Computed properties of TiMo2RuN2 (Imm2)

The starting structure is that of Ti2N (I4_1/amd), with 1/2 of the Ti replaced by Mo and 1/4 of the Ti replaced by Ru in one ordered arrangement.

We optimised the atoms and lattice with plane-wave PBEsol in VASP, keeping the symmetry. For comparison we relaxed it with the machine-learned potential PET-MAD-S 1.6.

Computing times, on virtual CPUs of a shared server
Method | k-points | One run
PBEsol (VASP) | 12×12×12 | 2.8 min on 2 CPUs
r2SCAN+rVV10 (VASP) | 12×12×12 | 5.5 min on 6 CPUs
PET-MAD-S 1.6 | n/a | under 1 s on 1 CPU
One run is the wall time to compute the 6-atom cell from scratch, at fixed geometry with those k-points, plus any analysis of its bands, orbitals and charges, which differs between methods.

The density of states is a broadened average over interpolated bands, and can be 20% or more from the value at the Fermi level itself.

data_TiMo2RuN2
_symmetry_space_group_name_H-M 'Imm2'
_symmetry_Int_Tables_number 44
_cell_length_a 4.173
_cell_length_b 4.179
_cell_length_c 7.939
_cell_angle_alpha 90
_cell_angle_beta 90
_cell_angle_gamma 90
loop_
_atom_site_label
_atom_site_fract_x
_atom_site_fract_y
_atom_site_fract_z
N1 0 0.5 0.2457
N2 0 0 0.003
Ti1 0 0 0.7499
Mo1 0 0 0.2613
Mo2 0.5 0 0.4805
Ru1 0.5 0 0.0096

At 0 K, PET-MAD-S 1.6 finds it unstable, with imaginary vibration at the zone centre (down to 47i cm⁻¹).

Method | Formation energy (eV/atom) | Volume per atom (Å³) | Density of states at E_F (states/eV per atom)
PBEsol | −0.598 | 11.54 | 0.54
PET-MAD-S 1.6 | −0.548 | 11.74 | n/a

It has no band gap in PBEsol, and the states at the Fermi level are mainly Mo d and Ru d.